Relaxed structures: Ni2InBi

A uniaxial stress strained Ni2InBi along [010]. Positive strain is tensile. Indices refer to the conventional cell of the ordered crystal (Pmn21). The atoms and the rest of the lattice relaxed, so that the only stress is the imposed one.

Ni2InBi (Pmn21), relaxed in PBEsol (VASP):
{"group": "Pmn2_1", "cell": {"a": 3.99, "b": 6.434, "c": 5.28}, "sites": [["Bi", "2a", 0, 0.9198, 0.3755], ["In", "2a", 0, 0.431, 0.1353], ["Ni", "2a", 0, 0.2936, 0.6362], ["Ni", "2a", 0, 0.7691, 0.853]]}

Ni2InBi (Pmn21), relaxed in PBE (SIESTA):
{"group": "Pmn2_1", "cell": {"a": 4.137, "b": 6.474, "c": 5.397}, "sites": [["Bi", "2a", 0, 0.92, 0.3751], ["In", "2a", 0, 0.4263, 0.1356], ["Ni", "2a", 0, 0.3015, 0.6353], ["Ni", "2a", 0, 0.762, 0.8539]]}

Ni2InBi (Pmn21), +1.2% uniaxial strain along [010], relaxed in PBEsol (VASP):
{"group": "Pmn2_1", "cell": {"a": 3.968, "b": 6.512, "c": 5.262}, "sites": [["Bi", "2a", 0, 0.9195, 0.376], ["In", "2a", 0, 0.432, 0.1346], ["Ni", "2a", 0, 0.2933, 0.6353], ["Ni", "2a", 0, 0.77, 0.854]]}

Ni2InBi (Pmn21), +1.2% uniaxial strain along [010], relaxed in PBE (SIESTA):
{"group": "Pmn2_1", "cell": {"a": 4.113, "b": 6.551, "c": 5.379}, "sites": [["Bi", "2a", 0, 0.9196, 0.3755], ["In", "2a", 0, 0.4271, 0.1348], ["Ni", "2a", 0, 0.3011, 0.6345], ["Ni", "2a", 0, 0.7628, 0.8552]]}

Ni2InBi (Pmn21), +2.4% uniaxial strain along [010], relaxed in PBEsol (VASP):
{"group": "Pmn2_1", "cell": {"a": 3.948, "b": 6.589, "c": 5.244}, "sites": [["Bi", "2a", 0, 0.9191, 0.3765], ["In", "2a", 0, 0.4328, 0.1339], ["Ni", "2a", 0, 0.2933, 0.6345], ["Ni", "2a", 0, 0.7707, 0.855]]}

Ni2InBi (Pmn21), +2.4% uniaxial strain along [010], relaxed in PBE (SIESTA):
{"group": "Pmn2_1", "cell": {"a": 4.091, "b": 6.628, "c": 5.358}, "sites": [["Bi", "2a", 0, 0.9189, 0.376], ["In", "2a", 0, 0.4278, 0.1338], ["Ni", "2a", 0, 0.3005, 0.6332], ["Ni", "2a", 0, 0.7635, 0.857]]}

Ni2InBi (Pmn21), +3.6% uniaxial strain along [010], relaxed in PBEsol (VASP):
{"group": "Pmn2_1", "cell": {"a": 3.931, "b": 6.667, "c": 5.225}, "sites": [["Bi", "2a", 0, 0.9186, 0.3768], ["In", "2a", 0, 0.4334, 0.1333], ["Ni", "2a", 0, 0.2936, 0.6338], ["Ni", "2a", 0, 0.7714, 0.856]]}

Ni2InBi (Pmn21), +3.6% uniaxial strain along [010], relaxed in PBE (SIESTA):
{"group": "Pmn2_1", "cell": {"a": 4.067, "b": 6.706, "c": 5.342}, "sites": [["Bi", "2a", 0, 0.9185, 0.3766], ["In", "2a", 0, 0.4289, 0.1331], ["Ni", "2a", 0, 0.3, 0.6328], ["Ni", "2a", 0, 0.7644, 0.8575]]}

Ni2InBi (Pmn21), +3.6% uniaxial strain along [010], other dimensions held, relaxed in PBEsol (VASP):
{"group": "Pmn2_1", "cell": {"a": 3.989, "b": 6.667, "c": 5.28}, "sites": [["Bi", "2a", 0, 0.9187, 0.377], ["In", "2a", 0, 0.4334, 0.1345], ["Ni", "2a", 0, 0.293, 0.6324], ["Ni", "2a", 0, 0.7688, 0.8561]]}

Ni2InBi (Pmn21), +3.6% uniaxial strain along [010], other dimensions held, relaxed in PBE (SIESTA):
{"group": "Pmn2_1", "cell": {"a": 4.138, "b": 6.706, "c": 5.397}, "sites": [["Bi", "2a", 0, 0.9196, 0.3764], ["In", "2a", 0, 0.4278, 0.1343], ["Ni", "2a", 0, 0.3031, 0.6314], ["Ni", "2a", 0, 0.7604, 0.8579]]}
